Relaxed structures: SrCaHgP2

Films of SrCaHgP2 were cut with (010), (100) or (110) faces. Each has the bulk's composition, and bare surfaces. Indices refer to the conventional cell of the ordered crystal (Cmc21). The in-plane lattice was held at the bulk's, and all atoms relaxed.

SrCaHgP2 (Cmc21), relaxed in HSE06:
{"group": "Cmc2_1", "cell": {"a": 4.259, "b": 16.788, "c": 6.957}, "sites": [["Ca", "4a", 0, 0.0291, 0.3278], ["Hg", "4a", 0, 0.4001, 0.1645], ["P", "4a", 0, 0.173, 0.548], ["P", "4a", 0, 0.4409, 0.5376], ["Sr", "4a", 0, 0.1987, 0.0027]]}

SrCaHgP2 (Cmc21), relaxed in r2SCAN+D4:
{"group": "Cmc2_1", "cell": {"a": 4.25, "b": 16.804, "c": 6.878}, "sites": [["Ca", "4a", 0, 0.028, 0.172], ["Hg", "4a", 0, 0.3989, 0.3356], ["P", "4a", 0, 0.1734, 0.958], ["P", "4a", 0, 0.4408, 0.9608], ["Sr", "4a", 0, 0.198, 0.4929]]}

The (010) surface of SrCaHgP2 (Cmc21), 8.3 Å film, relaxed in HSE06:
10
Lattice="6.9461 0 0 0 4.2593 0 0 0 19.5888" pbc="T T F"
Sr 6.921 2.13 6.696
P 3.823 2.13 6.844
Hg 4.556 0 7.943
P 0.297 0 8.701
Ca 2.329 2.13 9.329
Ca 5.802 2.13 10.259
P 3.77 0 10.887
Hg 1.083 0 11.646
P 0.35 2.13 12.745
Sr 3.448 2.13 12.893

The (010) surface of SrCaHgP2 (Cmc21), 8.3 Å film, relaxed in PBEsol:
10
Lattice="6.8417 0 0 0 4.2256 0 0 0 19.5888" pbc="T T F"
Sr 6.812 2.113 6.729
P 3.758 2.113 6.878
Hg 4.485 0 8.02
P 0.307 0 8.728
Ca 2.294 2.113 9.333
Ca 5.715 2.113 10.256
P 3.728 0 10.86
Hg 1.064 0 11.569
P 0.337 2.113 12.711
Sr 3.391 2.113 12.86

The (010) surface of SrCaHgP2 (Cmc21), 8.3 Å film, relaxed in r2SCAN:
10
Lattice="6.934 0 0 0 4.2615 0 0 0 19.5888" pbc="T T F"
Sr 6.922 2.131 6.686
P 3.795 2.131 6.835
Hg 4.548 0 7.929
P 0.303 0 8.702
Ca 2.326 2.131 9.335
Ca 5.793 2.131 10.254
P 3.77 0 10.887
Hg 1.081 0 11.66
P 0.328 2.131 12.754
Sr 3.455 2.131 12.903

The (010) surface of SrCaHgP2 (Cmc21), 8.3 Å film, relaxed in r2SCAN+D4:
10
Lattice="6.891 0 0 0 4.2517 0 0 0 19.5888" pbc="T T F"
Sr 0.009 2.126 6.683
P 3.755 2.126 6.836
Hg 4.52 0 7.927
P 0.301 0 8.703
Ca 2.309 2.126 9.344
Ca 5.755 2.126 10.245
P 3.746 0 10.885
Hg 1.074 0 11.662
P 0.309 2.126 12.753
Sr 3.454 2.126 12.906

The (100) surface of SrCaHgP2 (Cmc21), 8.5 Å film, relaxed in HSE06:
40
Lattice="6.9461 0 0 0 16.8043 0 0 0 19.3388" pbc="T T F"
P 0.588 6.089 6.259
P 4.061 10.715 6.259
P 0.291 1.145 6.543
Hg 4.741 1.165 6.523
Hg 1.268 15.639 6.523
P 3.764 15.659 6.543
Sr 3.34 4.987 6.555
Sr 6.813 11.817 6.555
Ca 5.665 8.126 6.78
Ca 2.192 8.679 6.78
Sr 6.853 3.436 8.384
Sr 3.38 13.369 8.384
P 3.803 2.944 8.473
P 0.33 13.86 8.473
P 3.731 7.221 8.627
P 0.258 9.584 8.627
Ca 2.273 0.61 8.683
Hg 1.094 6.522 8.706
Hg 4.567 10.282 8.706
Ca 5.746 16.195 8.683
Hg 4.567 1.88 10.633
Hg 1.094 14.925 10.633
P 0.258 1.182 10.712
Ca 5.746 7.793 10.656
Ca 2.273 9.012 10.656
P 3.731 15.623 10.712
P 0.33 5.458 10.866
P 3.803 11.347 10.866
Sr 3.38 4.967 10.955
Sr 6.853 11.838 10.955
Ca 2.192 0.276 12.558
Ca 5.665 16.528 12.558
Sr 6.813 3.415 12.784
Hg 1.268 7.237 12.816
P 3.764 7.257 12.795
P 0.291 9.547 12.795
Hg 4.741 9.568 12.816
Sr 3.34 13.389 12.784
P 4.061 2.313 13.08
P 0.588 14.492 13.08

The (100) surface of SrCaHgP2 (Cmc21), 8.5 Å film, relaxed in PBEsol:
40
Lattice="6.8417 0 0 0 16.5898 0 0 0 19.3388" pbc="T T F"
P 0.559 5.971 6.28
P 3.98 10.618 6.28
P 0.3 1.103 6.578
Hg 4.647 1.239 6.628
Sr 3.322 4.92 6.559
Sr 6.743 11.669 6.559
Hg 1.226 15.351 6.628
P 3.721 15.487 6.578
Ca 5.577 8.024 6.766
Ca 2.156 8.565 6.766
Sr 6.772 3.408 8.386
Sr 3.352 13.182 8.386
P 3.722 2.944 8.517
P 0.301 13.645 8.517
P 3.681 7.144 8.628
P 0.26 9.446 8.628
Ca 2.238 0.603 8.691
Hg 1.073 6.489 8.707
Hg 4.493 10.101 8.707
Ca 5.659 15.987 8.691
Hg 4.493 1.806 10.632
Ca 5.659 7.692 10.647
Ca 2.238 8.898 10.647
Hg 1.073 14.784 10.632
P 0.26 1.151 10.711
P 3.681 15.439 10.711
P 0.301 5.35 10.822
P 3.722 11.239 10.822
Sr 3.352 4.887 10.953
Sr 6.772 11.703 10.953
Ca 2.156 0.27 12.573
Ca 5.577 16.319 12.573
Hg 1.226 7.056 12.711
Hg 4.647 9.534 12.711
Sr 6.743 3.375 12.78
P 3.721 7.192 12.761
P 0.3 9.398 12.761
Sr 3.322 13.215 12.78
P 3.98 2.323 13.058
P 0.559 14.266 13.058

The (100) surface of SrCaHgP2 (Cmc21), 8.5 Å film, relaxed in r2SCAN:
40
Lattice="6.934 0 0 0 16.8289 0 0 0 19.3388" pbc="T T F"
P 0.571 6.092 6.251
P 4.038 10.737 6.251
P 0.302 1.137 6.542
Sr 3.354 4.988 6.529
Sr 6.821 11.841 6.529
P 3.769 15.692 6.542
Hg 4.733 1.187 6.554
Hg 1.266 15.642 6.554
Ca 5.649 8.146 6.794
Ca 2.182 8.683 6.794
Sr 6.85 3.436 8.383
Sr 3.383 13.393 8.383
P 3.775 2.96 8.482
P 0.308 13.869 8.482
P 3.727 7.215 8.627
P 0.26 9.613 8.627
Ca 2.275 0.602 8.692
Hg 1.086 6.506 8.697
Hg 4.553 10.323 8.697
Ca 5.742 16.227 8.692
Hg 4.553 1.908 10.642
Ca 5.742 7.812 10.646
Ca 2.275 9.017 10.646
Hg 1.086 14.921 10.642
P 0.26 1.199 10.711
P 3.727 15.63 10.711
P 0.308 5.455 10.857
P 3.775 11.374 10.857
Sr 3.383 4.978 10.956
Sr 6.85 11.85 10.956
Ca 2.182 0.268 12.544
Ca 5.649 16.561 12.544
Sr 6.821 3.427 12.809
Hg 1.266 7.227 12.785
P 3.769 7.278 12.797
P 0.302 9.551 12.797
Hg 4.733 9.602 12.785
Sr 3.354 13.402 12.809
P 4.038 2.322 13.087
P 0.571 14.506 13.087

The (100) surface of SrCaHgP2 (Cmc21), 8.5 Å film, relaxed in r2SCAN+D4:
40
Lattice="6.891 0 0 0 16.7836 0 0 0 19.3388" pbc="T T F"
P 0.557 6.062 6.255
P 4.002 10.721 6.255
P 0.306 1.13 6.546
Sr 3.351 4.973 6.522
Sr 6.797 11.811 6.522
P 3.751 15.654 6.546
Hg 4.695 1.206 6.569
Hg 1.249 15.578 6.569
Ca 5.612 8.128 6.789
Ca 2.166 8.655 6.789
Sr 6.819 3.427 8.383
Sr 3.374 13.356 8.383
P 3.738 2.962 8.49
P 0.292 13.821 8.49
P 3.705 7.198 8.628
P 0.259 9.585 8.628
Ca 2.26 0.596 8.693
Hg 1.08 6.493 8.699
Hg 4.525 10.29 8.699
Ca 5.706 16.188 8.693
Hg 4.525 1.898 10.64
Ca 5.706 7.796 10.646
Ca 2.26 8.988 10.646
Hg 1.08 14.885 10.64
P 0.259 1.194 10.711
P 3.705 15.59 10.711
P 0.292 5.43 10.848
P 3.738 11.354 10.848
Sr 3.374 4.965 10.956
Sr 6.819 11.819 10.956
Ca 2.166 0.263 12.55
Ca 5.612 16.52 12.55
Sr 6.797 3.419 12.817
Hg 1.249 7.186 12.77
P 3.751 7.262 12.793
P 0.306 9.521 12.793
Hg 4.695 9.598 12.77
Sr 3.351 13.364 12.817
P 4.002 2.33 13.084
P 0.557 14.454 13.084

The (110) surface of SrCaHgP2 (Cmc21), 12.3 Å film, relaxed in HSE06:
30
Lattice="6.9461 0 0 0 8.6678 0 0 0 25.0526" pbc="T T F"
Ca 5.916 8.31 6.724
P 0.352 5.975 6.911
Sr 3.301 5.59 7.255
P 0.252 1.573 8.185
Hg 4.717 2.079 8.365
P 3.768 8.25 8.642
Hg 1.177 7.671 8.698
Sr 0.007 4.399 9.468
P 3.649 3.923 9.67
Ca 2.205 1.536 10.359
Ca 5.796 0.469 10.727
P 0.417 6.893 11.207
Sr 3.458 6.51 11.311
Hg 4.644 3.258 12.029
P 0.226 2.531 12.284
P 3.699 0.638 12.769
Hg 1.171 8.579 13.023
Sr 6.931 5.327 13.742
P 3.89 4.945 13.846
Ca 2.323 2.7 14.325
Ca 5.678 1.634 14.693
P 0.176 7.914 15.382
Sr 3.48 7.438 15.584
P 0.295 3.587 16.411
Hg 4.65 4.167 16.355
Hg 1.244 1.09 16.687
P 3.725 1.596 16.868
Sr 6.774 6.247 17.797
P 3.825 5.863 18.141
Ca 2.443 3.527 18.329

The (110) surface of SrCaHgP2 (Cmc21), 12.3 Å film, relaxed in PBEsol:
30
Lattice="6.8417 0 0 0 8.5597 0 0 0 25.0526" pbc="T T F"
Ca 5.824 8.215 6.744
P 0.321 5.875 6.962
Sr 3.271 5.498 7.295
P 0.279 1.549 8.21
Hg 4.641 2.057 8.375
Hg 1.143 7.556 8.744
P 3.717 8.135 8.671
Sr 0.001 4.331 9.515
P 3.582 3.878 9.704
Ca 2.186 1.497 10.376
Ca 5.712 0.479 10.725
P 0.391 6.795 11.218
Sr 3.416 6.428 11.317
Hg 4.557 3.196 12.042
P 0.245 2.509 12.281
P 3.665 0.621 12.772
Hg 1.136 8.493 13.01
Sr 6.837 5.262 13.735
P 3.812 4.895 13.835
Ca 2.291 2.651 14.327
Ca 5.607 1.633 14.677
P 0.162 7.811 15.348
Sr 3.422 7.358 15.538
Hg 4.564 4.134 16.309
P 0.297 3.554 16.381
Hg 1.22 1.073 16.678
P 3.7 1.581 16.843
Sr 6.692 6.191 17.757
P 3.742 5.814 18.09
Ca 2.403 3.474 18.309

The (110) surface of SrCaHgP2 (Cmc21), 12.3 Å film, relaxed in r2SCAN:
30
Lattice="6.934 0 0 0 8.68 0 0 0 25.0526" pbc="T T F"
Ca 5.903 8.339 6.72
P 0.329 5.981 6.905
Sr 3.308 5.595 7.242
P 0.264 1.58 8.18
Hg 4.721 2.104 8.361
P 3.764 8.263 8.642
Hg 1.172 7.666 8.697
Sr 0.015 4.401 9.474
P 3.623 3.93 9.671
Ca 2.209 1.526 10.355
Ca 5.787 0.486 10.721
P 0.391 6.901 11.208
Sr 3.458 6.524 11.305
Hg 4.639 3.271 12.031
P 0.234 2.541 12.279
P 3.701 0.633 12.773
Hg 1.172 8.583 13.022
Sr 6.925 5.329 13.748
P 3.858 4.953 13.845
Ca 2.32 2.688 14.331
Ca 5.676 1.648 14.697
P 0.156 7.923 15.381
Sr 3.482 7.453 15.578
P 0.297 3.59 16.411
Hg 4.639 4.188 16.356
Hg 1.254 1.07 16.691
P 3.731 1.594 16.873
Sr 6.775 6.259 17.81
P 3.796 5.873 18.148
Ca 2.436 3.515 18.333

The (110) surface of SrCaHgP2 (Cmc21), 12.3 Å film, relaxed in r2SCAN+D4:
30
Lattice="6.891 0 0 0 8.6569 0 0 0 25.0526" pbc="T T F"
Ca 5.867 8.324 6.718
P 0.314 5.955 6.915
Sr 3.305 5.577 7.248
P 0.271 1.576 8.184
Hg 4.689 2.107 8.364
Hg 1.157 7.635 8.713
P 3.742 8.241 8.651
Sr 0.027 4.383 9.487
P 3.587 3.924 9.681
Ca 2.197 1.515 10.362
Ca 5.749 0.49 10.719
P 0.375 6.877 11.212
Sr 3.447 6.51 11.306
Hg 4.606 3.265 12.031
P 0.236 2.536 12.278
P 3.682 0.629 12.775
Hg 1.16 8.557 13.021
Sr 0.002 5.312 13.747
P 3.821 4.945 13.84
Ca 2.303 2.675 14.333
Ca 5.643 1.65 14.69
P 0.141 7.898 15.372
Sr 3.473 7.439 15.566
Hg 4.602 4.187 16.34
P 0.297 3.581 16.402
Hg 1.243 1.058 16.688
P 3.717 1.589 16.869
Sr 6.75 6.246 17.805
P 3.76 5.867 18.138
Ca 2.421 3.499 18.335
